Relaxed structures: TaCu4Zn5

One point defect at a time was put into TaCu4Zn5: Cu-on-Zn antisite (site 1 of 3); Cu-on-Ta antisite. The perfect cell has 40 atoms. Its lattice was held, and the atoms relaxed.

TaCu4Zn5 (P4/mmm), relaxed in r2SCAN:
{"group": "P4/mmm", "cell": {"a": 2.858, "c": 16.026}, "sites": [["Cu", "2g", 0, 0, 0.2155], ["Cu", "2g", 0, 0, 0.4059], ["Ta", "1a", 0, 0, 0], ["Zn", "1d", 0.5, 0.5, 0.5], ["Zn", "2h", 0.5, 0.5, 0.1213], ["Zn", "2h", 0.5, 0.5, 0.3105]]}

TaCu4Zn5 (P4/mmm), relaxed in PBEsol:
{"group": "P4/mmm", "cell": {"a": 2.821, "c": 16.254}, "sites": [["Cu", "2g", 0, 0, 0.2146], ["Cu", "2g", 0, 0, 0.4055], ["Ta", "1a", 0, 0, 0], ["Zn", "1d", 0.5, 0.5, 0.5], ["Zn", "2h", 0.5, 0.5, 0.12], ["Zn", "2h", 0.5, 0.5, 0.3098]]}

A neutral Cu-on-Zn antisite (site 1 of 3) in TaCu4Zn5 (P4/mmm), 40-atom cell, relaxed in r2SCAN:
{"group": "I4/mmm", "cell": {"a": 5.715, "c": 32.051}, "sites": [["Cu", "2b", 0, 0, 0.5], ["Cu", "16m", 0.2475, 0.2475, 0.4534], ["Cu", "16m", 0.2493, 0.2493, 0.142], ["Ta", "8f", 0.25, 0.25, 0.25], ["Zn", "2a", 0, 0, 0], ["Zn", "4c", 0, 0.5, 0], ["Zn", "4e", 0, 0, 0.0939], ["Zn", "4e", 0, 0, 0.1893], ["Zn", "4e", 0, 0, 0.3109], ["Zn", "4e", 0, 0, 0.4054], ["Zn", "8g", 0, 0.5, 0.0946], ["Zn", "8g", 0, 0.5, 0.1893]]}

A neutral Cu-on-Zn antisite (site 1 of 3) in TaCu4Zn5 (P4/mmm), 40-atom cell, relaxed in PBEsol:
{"group": "I4/mmm", "cell": {"a": 5.642, "c": 32.507}, "sites": [["Cu", "2b", 0, 0, 0.5], ["Cu", "16m", 0.2475, 0.2475, 0.4532], ["Cu", "16m", 0.2492, 0.2492, 0.1425], ["Ta", "8f", 0.25, 0.25, 0.25], ["Zn", "2a", 0, 0, 0], ["Zn", "4c", 0, 0.5, 0], ["Zn", "4e", 0, 0, 0.0942], ["Zn", "4e", 0, 0, 0.19], ["Zn", "4e", 0, 0, 0.3102], ["Zn", "4e", 0, 0, 0.405], ["Zn", "8g", 0, 0.5, 0.0949], ["Zn", "8g", 0, 0.5, 0.1899]]}

A neutral Cu-on-Ta antisite in TaCu4Zn5 (P4/mmm), 40-atom cell, relaxed in r2SCAN:
{"group": "I4/mmm", "cell": {"a": 5.715, "c": 32.051}, "sites": [["Cu", "2a", 0, 0, 0], ["Cu", "4e", 0, 0, 0.1115], ["Cu", "4e", 0, 0, 0.2009], ["Cu", "4e", 0, 0, 0.2956], ["Cu", "4e", 0, 0, 0.3972], ["Cu", "8g", 0, 0.5, 0.105], ["Cu", "8g", 0, 0.5, 0.2018], ["Ta", "2b", 0, 0, 0.5], ["Ta", "4c", 0, 0.5, 0], ["Zn", "8f", 0.25, 0.25, 0.25], ["Zn", "16m", 0.2383, 0.2383, 0.0583], ["Zn", "16m", 0.2431, 0.2431, 0.3461]]}

A neutral Cu-on-Ta antisite in TaCu4Zn5 (P4/mmm), 40-atom cell, relaxed in PBEsol:
{"group": "I4/mmm", "cell": {"a": 5.642, "c": 32.507}, "sites": [["Cu", "2a", 0, 0, 0], ["Cu", "4e", 0, 0, 0.1104], ["Cu", "4e", 0, 0, 0.2008], ["Cu", "4e", 0, 0, 0.2961], ["Cu", "4e", 0, 0, 0.3971], ["Cu", "8g", 0, 0.5, 0.1047], ["Cu", "8g", 0, 0.5, 0.2016], ["Ta", "2b", 0, 0, 0.5], ["Ta", "4c", 0, 0.5, 0], ["Zn", "8f", 0.25, 0.25, 0.25], ["Zn", "16m", 0.239, 0.239, 0.0579], ["Zn", "16m", 0.2438, 0.2438, 0.3464]]}
